Relaxed structures: Cs2SnF2Br4

In Cs2SnF2Br4, every Sn atom was replaced by Ti or Pb. Each began in the structure of Cs2SnF2Br4, and the atoms and the lattice relaxed within its symmetry.

Cs2SnF2Br4 (C2/m), unstable to distortion according to a learned potential, relaxed in PBEsol (Quantum ESPRESSO):
{"group": "C2/m", "cell": {"a": 12.754, "b": 7.513, "c": 7.545, "beta": 125.7}, "sites": [["Br", "8j", 0.0322, 0.2449, 0.2727], ["Cs", "4i", 0.2492, 0, 0.7984], ["F", "4i", 0.1892, 0, 0.1287], ["Sn", "2a", 0, 0, 0]]}

Cs2SnF2Br4 (C2/m), unstable to distortion according to a learned potential, relaxed in r2SCAN (VASP):
{"group": "C2/m", "cell": {"a": 12.955, "b": 7.587, "c": 7.638, "beta": 126.04}, "sites": [["Br", "8j", 0.0331, 0.2427, 0.2712], ["Cs", "4i", 0.2494, 0, 0.8012], ["F", "4i", 0.1862, 0, 0.1278], ["Sn", "2a", 0, 0, 0]]}

Cs2SnF2Br4 (C2/m), unstable to distortion according to a learned potential, relaxed in vdW-DF-cx (SIESTA):
{"group": "C2/m", "cell": {"a": 12.603, "b": 7.455, "c": 7.51, "beta": 126.03}, "sites": [["Br", "8j", 0.0317, 0.25, 0.785], ["Cs", "4i", 0.2495, 0, 0.6978], ["F", "4i", 0.1966, 0, 0.248], ["Sn", "2a", 0, 0, 0]]}

Cs2TiF2Br4 (C2/m), relaxed in PBEsol (Quantum ESPRESSO):
{"group": "C2/m", "cell": {"a": 12.494, "b": 7.506, "c": 7.454, "beta": 125.95}, "sites": [["Br", "8j", 0.0285, 0.2384, 0.2654], ["Cs", "4i", 0.2496, 0, 0.7932], ["F", "4i", 0.1773, 0, 0.129], ["Ti", "2a", 0, 0, 0]]}

Cs2TiF2Br4 (C2/m), relaxed in vdW-DF-cx (SIESTA):
{"group": "C2/m", "cell": {"a": 12.414, "b": 7.395, "c": 7.418, "beta": 126.13}, "sites": [["Br", "8j", 0.0281, 0.2434, 0.787], ["Cs", "4i", 0.2495, 0, 0.7034], ["F", "4i", 0.1809, 0, 0.2213], ["Ti", "2a", 0, 0, 0]]}

Cs2PbF2Br4 (C2/m), unstable to distortion according to a learned potential, relaxed in PBEsol (Quantum ESPRESSO):
{"group": "C2/m", "cell": {"a": 12.914, "b": 7.502, "c": 7.592, "beta": 125.71}, "sites": [["Br", "8j", 0.034, 0.2522, 0.2805], ["Cs", "4i", 0.2492, 0, 0.8006], ["F", "4i", 0.1978, 0, 0.1292], ["Pb", "2a", 0, 0, 0]]}

Cs2PbF2Br4 (C2/m), unstable to distortion according to a learned potential, relaxed in r2SCAN (VASP):
{"group": "C2/m", "cell": {"a": 13.056, "b": 7.599, "c": 7.702, "beta": 125.99}, "sites": [["Br", "8j", 0.0347, 0.2493, 0.7909], ["Cs", "4i", 0.2496, 0, 0.6957], ["F", "4i", 0.1957, 0, 0.2609], ["Pb", "2a", 0, 0, 0]]}

Cs2PbF2Br4 (C2/m), unstable to distortion according to a learned potential, relaxed in vdW-DF-cx (SIESTA):
{"group": "C2/m", "cell": {"a": 12.696, "b": 7.479, "c": 7.584, "beta": 126.08}, "sites": [["Br", "8j", 0.0339, 0.2566, 0.7816], ["Cs", "4i", 0.2496, 0, 0.6957], ["F", "4i", 0.2067, 0, 0.2663], ["Pb", "2a", 0, 0, 0]]}

Cs2PbF2Br4 (C2/m), held on the lattice of Cs2SnF2Br4, relaxed in HSE06 (VASP):
{"group": "C2/m", "cell": {"a": 13.04, "b": 7.742, "c": 7.725, "beta": 125.1}, "sites": [["Br", "8j", 0.0339, 0.2434, 0.2736], ["Cs", "4i", 0.2499, 0.5, 0.1997], ["F", "4i", 0.1923, 0, 0.1211], ["Pb", "2a", 0, 0, 0]]}

Cs2PbF2Br4 (C2/m), held on the lattice of Cs2SnF2Br4, relaxed in PBEsol (Quantum ESPRESSO):
{"group": "C2/m", "cell": {"a": 12.756, "b": 7.513, "c": 7.542, "beta": 125.68}, "sites": [["Br", "8j", 0.0326, 0.2519, 0.2808], ["Cs", "4i", 0.2498, 0, 0.8], ["F", "4i", 0.2006, 0, 0.134], ["Pb", "2a", 0, 0, 0]]}

Cs2PbF2Br4 (C2/m), held on the lattice of Cs2SnF2Br4, relaxed in r2SCAN (VASP):
{"group": "C2/m", "cell": {"a": 12.953, "b": 7.589, "c": 7.636, "beta": 126.01}, "sites": [["Br", "8j", 0.0334, 0.2497, 0.2792], ["Cs", "4i", 0.2499, 0.5, 0.1977], ["F", "4i", 0.1977, 0, 0.1342], ["Pb", "2a", 0, 0, 0]]}

Cs2PbF2Br4 (C2/m), held on the lattice of Cs2SnF2Br4, relaxed in vdW-DF-cx (SIESTA):
{"group": "C2/m", "cell": {"a": 12.604, "b": 7.454, "c": 7.51, "beta": 126.02}, "sites": [["Br", "8j", 0.0332, 0.2573, 0.7787], ["Cs", "4i", 0.25, 0.5, 0.3029], ["F", "4i", 0.2085, 0, 0.2661], ["Pb", "2a", 0, 0, 0]]}
